Relaxed structures: BAlN2

The crystal structure of BAlN2 was changed from C2 to P3m1 or P-4m2. The composition was held, and the atoms and the lattice relaxed within each structure's symmetry.

BAlN2 (C2), relaxed in PBE (SIESTA):
{"group": "C2", "cell": {"a": 8.415, "b": 4.898, "c": 5.995, "beta": 117.5}, "sites": [["Al", "2b", 0, 0.4128, 0.5], ["Al", "4c", 0.188, 0.0957, 0.0754], ["B", "2a", 0, 0.5777, 0], ["B", "4c", 0.1582, 0.9191, 0.4863], ["N", "2a", 0, 0.8691, 0], ["N", "2b", 0, 0.0256, 0.5], ["N", "4c", 0.1114, 0.4246, 0.9094], ["N", "4c", 0.2118, 0.618, 0.5474]]}
